Relaxed structures: Al7As3Bi4

In Al7As3Bi4, every Al atom was replaced by B, Ga or In. Each began in the structure of Al7As3Bi4, and the atoms and the lattice relaxed within its symmetry.

B7As3Bi4 (R3m), relaxed in PBEsol (VASP):
{"group": "R3m", "cell": {"a": 3.659, "c": 62.837}, "sites": [["As", "3a", 0, 0, 0.1825], ["As", "3a", 0, 0, 0.6021], ["As", "3a", 0, 0, 0.8924], ["B", "3a", 0, 0, 0.15], ["B", "3a", 0, 0, 0.2786], ["B", "3a", 0, 0, 0.4323], ["B", "3a", 0, 0, 0.5691], ["B", "3a", 0, 0, 0.7146], ["B", "3a", 0, 0, 0.8594], ["B", "3a", 0, 0, 0.9969], ["Bi", "3a", 0, 0, 0.0342], ["Bi", "3a", 0, 0, 0.3165], ["Bi", "3a", 0, 0, 0.4695], ["Bi", "3a", 0, 0, 0.7519]]}

Ga7As3Bi4 (R3m), relaxed in PBEsol (VASP):
{"group": "R3m", "cell": {"a": 4.266, "c": 73.858}, "sites": [["As", "3a", 0, 0, 0.1832], ["As", "3a", 0, 0, 0.6027], ["As", "3a", 0, 0, 0.8929], ["Bi", "3a", 0, 0, 0.0336], ["Bi", "3a", 0, 0, 0.3161], ["Bi", "3a", 0, 0, 0.469], ["Bi", "3a", 0, 0, 0.7513], ["Ga", "3a", 0, 0, 0.1501], ["Ga", "3a", 0, 0, 0.2788], ["Ga", "3a", 0, 0, 0.4324], ["Ga", "3a", 0, 0, 0.5692], ["Ga", "3a", 0, 0, 0.7145], ["Ga", "3a", 0, 0, 0.8595], ["Ga", "3a", 0, 0, 0.9967]]}

In7As3Bi4 (R3m), relaxed in PBEsol (VASP):
{"group": "R3m", "cell": {"a": 4.555, "c": 78.42}, "sites": [["As", "3a", 0, 0, 0.1834], ["As", "3a", 0, 0, 0.6031], ["As", "3a", 0, 0, 0.8932], ["Bi", "3a", 0, 0, 0.0336], ["Bi", "3a", 0, 0, 0.3161], ["Bi", "3a", 0, 0, 0.4689], ["Bi", "3a", 0, 0, 0.7513], ["In", "3a", 0, 0, 0.1499], ["In", "3a", 0, 0, 0.2788], ["In", "3a", 0, 0, 0.4321], ["In", "3a", 0, 0, 0.5691], ["In", "3a", 0, 0, 0.7144], ["In", "3a", 0, 0, 0.8594], ["In", "3a", 0, 0, 0.9967]]}

Ga7As3Bi4 (R3m), held on the lattice of Al7As3Bi4, relaxed in r2SCAN (VASP):
{"group": "R3m", "cell": {"a": 4.286, "c": 73.705}, "sites": [["As", "3a", 0, 0, 0.1071], ["As", "3a", 0, 0, 0.3972], ["As", "3a", 0, 0, 0.817], ["Bi", "3a", 0, 0, 0.2485], ["Bi", "3a", 0, 0, 0.531], ["Bi", "3a", 0, 0, 0.6836], ["Bi", "3a", 0, 0, 0.9661], ["Ga", "3a", 0, 0, 0.0033], ["Ga", "3a", 0, 0, 0.1406], ["Ga", "3a", 0, 0, 0.2856], ["Ga", "3a", 0, 0, 0.4308], ["Ga", "3a", 0, 0, 0.5678], ["Ga", "3a", 0, 0, 0.721], ["Ga", "3a", 0, 0, 0.8503]]}

Ga7As3Bi4 (R3m), held on the lattice of Al7As3Bi4, relaxed in PBEsol (VASP):
{"group": "R3m", "cell": {"a": 4.283, "c": 73.639}, "sites": [["As", "3a", 0, 0, 0.1831], ["As", "3a", 0, 0, 0.6028], ["As", "3a", 0, 0, 0.893], ["Bi", "3a", 0, 0, 0.0337], ["Bi", "3a", 0, 0, 0.3162], ["Bi", "3a", 0, 0, 0.4691], ["Bi", "3a", 0, 0, 0.7514], ["Ga", "3a", 0, 0, 0.15], ["Ga", "3a", 0, 0, 0.2788], ["Ga", "3a", 0, 0, 0.4323], ["Ga", "3a", 0, 0, 0.5692], ["Ga", "3a", 0, 0, 0.7144], ["Ga", "3a", 0, 0, 0.8595], ["Ga", "3a", 0, 0, 0.9967]]}
